Relaxed structures: IrPt

Hydrostatic pressure was applied to IrPt. The atoms and the lattice relaxed at each pressure.

IrPt (C2/m), relaxed in PBE (VASP):
{"group": "C2/m", "cell": {"a": 9.161, "b": 2.782, "c": 4.799, "beta": 99.97}, "sites": [["Ir", "4i", 0.1291, 0.5, 0.8846], ["Pt", "4i", 0.1223, 0, 0.3734]]}

IrPt (C2/m), at 2 GPa, relaxed in PBE (VASP):
{"group": "C2/m", "cell": {"a": 9.142, "b": 2.776, "c": 4.788, "beta": 99.98}, "sites": [["Ir", "4i", 0.1289, 0.5, 0.8844], ["Pt", "4i", 0.1223, 0, 0.3735]]}

IrPt (C2/m), at 4 GPa, relaxed in PBE (VASP):
{"group": "C2/m", "cell": {"a": 9.123, "b": 2.77, "c": 4.777, "beta": 99.98}, "sites": [["Ir", "4i", 0.1288, 0.5, 0.8842], ["Pt", "4i", 0.1224, 0, 0.3736]]}

IrPt (C2/m), at 6 GPa, relaxed in PBE (VASP):
{"group": "C2/m", "cell": {"a": 9.105, "b": 2.764, "c": 4.767, "beta": 99.99}, "sites": [["Ir", "4i", 0.1287, 0.5, 0.884], ["Pt", "4i", 0.1225, 0, 0.3737]]}

IrPt (C2/m), at 8 GPa, relaxed in PBE (VASP):
{"group": "C2/m", "cell": {"a": 9.087, "b": 2.758, "c": 4.757, "beta": 99.99}, "sites": [["Ir", "4i", 0.1286, 0.5, 0.8839], ["Pt", "4i", 0.1225, 0, 0.3738]]}
